Relaxed structures: Y2Sc3N5

In Y2Sc3N5, one N atom in 15 (next to 4 Sc and 2 Y) was replaced by C, O or Si. All runs used one cell of 30 atoms, in which the atoms and the lattice relaxed.

Y2Sc3N5 (Immm), relaxed in r2SCAN (VASP):
{"group": "Immm", "cell": {"a": 3.29, "b": 4.695, "c": 16.526}, "sites": [["N", "2b", 0, 0.5, 0.5], ["N", "4j", 0, 0.5, 0.0941], ["N", "4j", 0, 0.5, 0.3066], ["Sc", "2c", 0, 0, 0.5], ["Sc", "4i", 0, 0, 0.0955], ["Y", "4i", 0, 0, 0.303]]}

C substituting for N (next to 4 Sc and 2 Y) in Y2Sc3N5 (Immm), 1 in 15, relaxed in r2SCAN (VASP):
30
Lattice="3.3007 4.7091 0 6.6 -4.7081 0 -1.6504 -2.3546 -8.2808" pbc="T T T"
Sc 3.28 -4.709 -8.263
N 0.01 -2.364 -8.271
N 6.6 -2.354 -8.263
N 3.29 -2.344 -8.271
Sc 0.02 0.001 -8.263
Sc 3.3 0 -8.279
N 4.95 -4.708 -6.708
Sc 1.65 -2.354 -6.703
Sc 4.952 -2.367 -6.704
Sc 8.248 -2.34 -6.704
N 1.654 -0.004 -6.72
N 4.946 0.005 -6.72
N 3.297 -2.354 -5.082
N 6.6 -2.354 -5.094
N 3.304 2.355 -5.082
Y 6.603 -4.7 -5.008
Y 3.3 0 -5.017
Y 6.598 -0.007 -5.008
Y 1.65 -2.354 -3.261
Y 4.932 -2.355 -3.281
Y 1.668 2.355 -3.281
N 4.95 -4.708 -3.224
N 1.663 -0.008 -3.216
N 4.938 0.009 -3.216
C 6.6 -2.354 -1.556
N 3.289 -2.349 -1.557
Sc 0 -0.005 -1.581
Sc 3.3 0 -1.582
Sc 6.601 0.006 -1.581
N 3.312 2.35 -1.557

C substituting for N (next to 4 Sc and 2 Y) in Y2Sc3N5 (Immm), 1 in 15, relaxed in PBEsol (Quantum ESPRESSO):
30
Lattice="3.269 4.6669 0 6.5368 -4.6661 0 -1.6345 -2.3334 -8.2034" pbc="T T T"
Sc 3.248 -4.667 -8.184
N 0.01 -2.343 -8.194
N 3.258 -2.324 -8.194
N 6.537 -2.333 -8.187
Sc 0.02 0.001 -8.184
Sc 3.269 0 -8.201
N 4.902 -4.666 -6.65
N 1.638 -0.005 -6.662
N 4.899 0.005 -6.662
Sc 1.634 -2.333 -6.642
Sc 4.905 -2.346 -6.643
Sc 8.169 -2.32 -6.643
N 6.537 -2.333 -5.05
Y 6.539 -4.659 -4.961
N 3.265 -2.333 -5.039
Y 3.269 0 -4.969
Y 6.535 -0.007 -4.961
N 3.272 2.333 -5.039
Y 4.884 -2.333 -3.251
Y 1.653 2.334 -3.251
N 4.902 -4.666 -3.189
Y 1.634 -2.333 -3.231
N 1.646 -0.008 -3.182
N 4.891 0.008 -3.182
Sc 0 -0.009 -1.564
Sc 3.269 0 -1.565
Sc 6.537 0.01 -1.564
N 3.258 -2.331 -1.539
C 6.537 -2.333 -1.539
N 3.279 2.331 -1.539

O substituting for N (next to 4 Sc and 2 Y) in Y2Sc3N5 (Immm), 1 in 15, relaxed in r2SCAN (VASP):
30
Lattice="3.2828 4.6927 0 6.567 -4.6937 0 -1.6414 -2.3464 -8.2486" pbc="T T T"
Sc 3.254 -4.683 -8.221
Sc 0.03 -0.011 -8.221
Sc 3.283 0 -8.242
N 4.925 -4.694 -6.721
Sc 4.925 -2.357 -6.677
Sc 1.642 -2.347 -6.671
Sc 8.208 -2.338 -6.677
N 1.635 -0.009 -6.707
N 4.932 0.008 -6.707
N 3.295 -2.345 -5.042
N 6.567 -2.347 -5.039
Y 0 0 -4.994
Y 3.283 0 -5.001
Y 6.567 0 -4.994
N 3.272 2.344 -5.042
Y 1.642 -2.347 -3.264
Y 4.92 -2.341 -3.276
Y 1.646 2.341 -3.276
N 4.925 -4.694 -3.172
N 1.632 0.006 -3.181
N 4.935 -0.006 -3.181
N 3.297 -2.366 -1.551
O 6.567 -2.347 -1.559
Sc -0.004 -0.072 -1.578
Sc 3.283 0 -1.579
Sc 6.57 0.071 -1.578
N 3.269 2.365 -1.551
N 1.635 0.012 -0.006
N 4.931 -0.013 -0.006
N 8.208 -0.001 -0.011

O substituting for N (next to 4 Sc and 2 Y) in Y2Sc3N5 (Immm), 1 in 15, relaxed in PBEsol (Quantum ESPRESSO):
30
Lattice="3.2523 4.6527 0 6.5052 -4.6532 0 -1.6261 -2.3263 -8.1738" pbc="T T T"
Sc 3.252 0 -8.168
Sc 3.226 -4.643 -8.15
Sc 0.027 -0.01 -8.15
N 4.879 -4.653 -6.663
Sc 1.626 -2.327 -6.612
Sc 4.879 -2.335 -6.618
Sc 8.131 -2.319 -6.618
N 1.62 -0.009 -6.649
N 4.885 0.009 -6.649
N 3.264 -2.324 -5.001
N 6.505 -2.327 -4.999
Y 3.252 0 -4.956
N 3.241 2.324 -5.001
Y -0.001 -0.001 -4.949
Y 6.506 0 -4.949
Y 1.626 -2.327 -3.234
Y 4.875 -2.321 -3.245
Y 1.63 2.321 -3.245
N 4.879 -4.653 -3.14
N 1.617 0.005 -3.147
N 4.888 -0.006 -3.147
Sc -0.003 -0.069 -1.563
Sc 3.252 0 -1.564
Sc 6.508 0.068 -1.563
N 3.266 -2.345 -1.534
O 6.505 -2.327 -1.54
N 3.239 2.345 -1.534
N 1.62 0.012 -0.006
N 4.885 -0.012 -0.006
N 8.131 0 -0.01

Si substituting for N (next to 4 Sc and 2 Y) in Y2Sc3N5 (Immm), 1 in 15, spin-polarized, relaxed in r2SCAN (VASP):
30
Lattice="3.3533 4.7583 0 6.7151 -4.7643 0 -1.6767 -2.3792 -8.3404" pbc="T T T"
N 0.036 -2.411 -8.303
N 3.323 -2.351 -8.303
N 6.714 -2.384 -8.275
Sc 3.356 -0.002 -8.325
Sc 3.168 -4.749 -8.22
Sc 0.191 -0.014 -8.22
N 5.037 -4.763 -6.76
Sc 5.029 -2.452 -6.79
Sc 8.398 -2.316 -6.79
Sc 1.679 -2.381 -6.736
N 1.711 -0.007 -6.746
N 5.002 0.003 -6.746
N 3.339 -2.394 -5.116
N 6.714 -2.384 -5.115
Y 3.356 -0.002 -5.066
N 3.373 2.39 -5.116
Y 6.726 -4.738 -5.026
Y 6.702 -0.03 -5.026
Y 4.938 -2.369 -3.431
Y 1.774 2.366 -3.431
N 5.037 -4.763 -3.293
Y 1.679 -2.381 -3.307
N 1.699 -0.028 -3.264
N 5.013 0.024 -3.264
N 3.312 -2.367 -1.562
Sc -0.006 -0.175 -1.614
Sc 3.356 -0.002 -1.596
Sc 6.718 0.171 -1.614
N 3.4 2.363 -1.562
Si 6.714 -2.384 -1.511

Si substituting for N (next to 4 Sc and 2 Y) in Y2Sc3N5 (Immm), 1 in 15, spin-polarized, relaxed in PBEsol (Quantum ESPRESSO):
30
Lattice="3.3098 4.7114 0 6.625 -4.7151 0 -1.6549 -2.3557 -8.2787" pbc="T T T"
Sc 3.312 -0.001 -8.26
N 0.03 -2.383 -8.249
N 6.624 -2.359 -8.231
N 3.284 -2.331 -8.249
Sc 3.14 -4.697 -8.142
Sc 0.173 -0.017 -8.142
N 4.969 -4.715 -6.69
Sc 1.657 -2.357 -6.693
Sc 4.967 -2.425 -6.734
Sc 8.281 -2.293 -6.734
N 1.686 -0.014 -6.702
N 4.937 0.011 -6.702
N 3.295 -2.365 -5.09
N 6.624 -2.359 -5.107
N 3.328 2.363 -5.09
Y 6.635 -4.689 -4.986
Y 3.312 -0.001 -5.024
Y 6.614 -0.029 -4.986
Y 4.87 -2.345 -3.417
Y 1.753 2.343 -3.417
Y 1.657 -2.357 -3.283
N 4.969 -4.715 -3.246
N 1.68 -0.026 -3.229
N 4.943 0.023 -3.229
Sc -0.011 -0.182 -1.595
Sc 3.312 -0.001 -1.585
Sc 6.634 0.179 -1.595
Si 6.624 -2.359 -1.514
N 3.283 -2.346 -1.549
N 3.34 2.343 -1.549
